Relaxed structures: Na2CdSnTe4

In Na2CdSnTe4, every Te atom was replaced by S or Se. Each began in the structure of Na2CdSnTe4, and the atoms and the lattice relaxed within its symmetry.

Na2CdSnSe4 (I-42m), relaxed in PBEsol (GPAW):
{"group": "I-42m", "cell": {"a": 7.616, "c": 6.774}, "sites": [["Cd", "2b", 0, 0, 0.5], ["Na", "4c", 0, 0.5, 0], ["Se", "8i", 0.1851, 0.1851, 0.7652], ["Sn", "2a", 0, 0, 0]]}

Na2CdSnSe4 (I-42m), held on the lattice of Na2CdSnTe4, relaxed in PBEsol (GPAW):
{"group": "I-42m", "cell": {"a": 8.199, "c": 7.084}, "sites": [["Cd", "2b", 0, 0, 0.5], ["Na", "4c", 0, 0.5, 0], ["Se", "8i", 0.1699, 0.1699, 0.7671], ["Sn", "2a", 0, 0, 0]]}
